Relaxed structures: ZnS

Films of ZnS with (11-20) faces were cut to different thicknesses. Each has the bulk's composition, and bare surfaces. The in-plane lattice was held at the bulk's, and all atoms relaxed.

The (11-20) surface of ZnS (R3m), 3.8 Å film, relaxed in PBEsol:
20
Lattice="15.6376 0 0 -0.9164 6.4923 0 0 0 14.8927" pbc="T T F"
S 12.967 2.995 6.333
S 3.476 3.843 6.34
S 9.631 4.667 6.344
S 0.712 1.328 6.387
S 6.275 6.345 6.385
Zn 15.081 3.046 7.093
Zn 5.527 4.349 7.103
Zn 2.74 1.891 7.176
Zn 11.733 4.69 7.151
Zn 8.38 6.34 7.176
Zn 12.191 1.444 7.742
Zn 8.838 3.094 7.717
Zn 2.282 5.137 7.716
Zn 5.986 1.103 7.79
Zn 14.623 6.292 7.799
S 10.089 1.421 8.549
S 6.733 3.098 8.508
S 0.254 4.575 8.506
S 3.934 0.597 8.552
S 12.509 6.241 8.56

The (11-20) surface of ZnS (R3m), 5.7 Å film, relaxed in PBEsol:
30
Lattice="15.6376 0 0 -0.9164 6.4923 0 0 0 16.7855" pbc="T T F"
S 7.097 0.013 6.393
S 0.682 1.141 6.396
S 12.884 2.831 6.371
S 3.356 3.942 6.362
S 9.555 4.563 6.369
Zn 2.745 1.861 6.894
Zn 15.061 2.943 6.862
Zn 5.48 4.425 6.861
Zn 11.735 4.688 6.886
Zn 8.362 6.378 6.884
Zn 0.146 0.079 8.393
S 3.932 0.584 8.393
Zn 6.279 0.879 8.393
S 10.036 1.443 8.393
Zn 12.347 1.789 8.393
S 6.661 3.187 8.393
Zn 8.983 3.556 8.393
S 0.222 4.459 8.393
Zn 2.55 4.761 8.393
S 12.53 6.21 8.393
Zn 2.745 1.861 9.891
Zn 15.061 2.943 9.924
Zn 5.48 4.425 9.924
Zn 11.735 4.688 9.899
Zn 8.362 6.378 9.901
S 7.097 0.013 10.392
S 0.682 1.141 10.389
S 12.884 2.831 10.414
S 3.356 3.942 10.424
S 9.555 4.563 10.417

The (11-20) surface of ZnS (R3m), 7.6 Å film, relaxed in PBEsol:
40
Lattice="15.6376 0 0 -0.9164 6.4923 0 0 0 18.6782" pbc="T T F"
S 12.878 2.866 6.338
S 3.363 3.899 6.326
S 9.554 4.587 6.335
S 0.663 1.178 6.387
S 6.183 6.452 6.385
Zn 15.031 2.949 6.936
Zn 5.455 4.4 6.934
Zn 2.709 1.866 6.994
Zn 11.706 4.674 6.971
Zn 8.34 6.347 6.989
Zn 0.08 0.048 8.287
Zn 6.217 0.88 8.285
Zn 12.322 1.755 8.27
Zn 8.954 3.493 8.259
Zn 2.517 4.787 8.267
S 3.899 0.582 8.446
S 6.647 3.162 8.419
S 0.208 4.467 8.42
S 10.023 1.421 8.45
S 12.492 6.193 8.45
S 12.95 2.947 10.228
S 3.441 3.828 10.233
S 9.565 4.667 10.228
S 0.666 1.22 10.258
S 6.189 6.408 10.259
Zn 9.412 0.247 10.419
Zn 2.975 1.541 10.411
Zn -0.378 3.294 10.391
Zn 5.758 4.126 10.393
Zn 11.864 5.001 10.408
Zn 5.913 1.153 11.744
Zn 12.164 1.428 11.707
Zn 8.798 3.101 11.689
Zn 2.251 5.112 11.685
Zn 14.573 6.195 11.742
S 10.012 1.341 12.343
S 6.642 3.206 12.293
S 0.205 4.424 12.291
S 12.419 6.112 12.34
S 3.821 0.653 12.352
